Crystal record: YNb (P-6m2)

The starting structure is that of Hf (P6_3/mmc), with Hf replaced by equal parts of Y and Nb in one ordered arrangement.

GPAW relaxed the cell in PBEsol, with GPAW's PBE PAW data sets, plane waves to 500 eV, Gaussian smearing of 0.1 eV. A copy was also relaxed with the machine-learned potential PET-OMAD-S, r2SCAN (VASP) and PBE (VASP).

Computing times, on virtual CPUs of a shared server
Method | k-points | One run
PBEsol (GPAW) | 13×13×7 | 23 s on 2 CPUs
PBE (VASP) | 13×13×7 | not given
r2SCAN (VASP) | 13×13×7 | not given
PET-OMAD-S | n/a | under 1 s on 1 CPU
One run is the wall time to compute the 2-atom cell from scratch, at fixed geometry with those k-points, plus any analysis of its bands, orbitals and charges, which differs between methods.

A machine-learned potential finds that this structure, once disturbed, distorts and gains at least 224 meV per atom. The density of states is a broadened average over interpolated bands, and can be 20% or more from the value at the Fermi level itself. The Fermi velocity is from interpolated bands, which at times puts it 10 to 20% too low.

Formation energy (eV/atom): PBEsol gives 0.492, PET-OMAD-S gives 0.483, r2SCAN gives 0.503, PBE gives 0.479
Volume per atom (Å³): PBEsol gives 22.49, PET-OMAD-S gives 22.56, r2SCAN gives 23.68, PBE gives 23.57
Bulk modulus (GPa): PET-OMAD-S gives 84
Density of states at E_F (states/eV per atom): PBEsol gives 1.17, r2SCAN gives 1.01, PBE gives 1.17
Shear modulus (GPa): PET-OMAD-S gives 13
Debye temperature from elasticity (K): PET-OMAD-S gives 170
Highest phonon at Γ (cm⁻¹): PBEsol gives 153, PET-OMAD-S gives 157, PBE gives 143
Mean Fermi velocity (10⁵ m/s): PBEsol gives 2.9, r2SCAN gives 2.9, PBE gives 2.7

It has no band gap in PBEsol, and the states at the Fermi level are mainly Nb d and Y d.

At 0 K, PBEsol finds no imaginary vibration at the zone centre, though PET-OMAD-S finds it unstable, with imaginary vibration in a supercell of 64 atoms (down to 70i cm⁻¹). In PBEsol it is unstable against its elements.

Hexagonal, P-6m2 (No. 187), with a = 3.151 Å, c = 5.232 Å
Y 1b (0, 0, 1/2)
Nb 1e (2/3, 1/3, 0)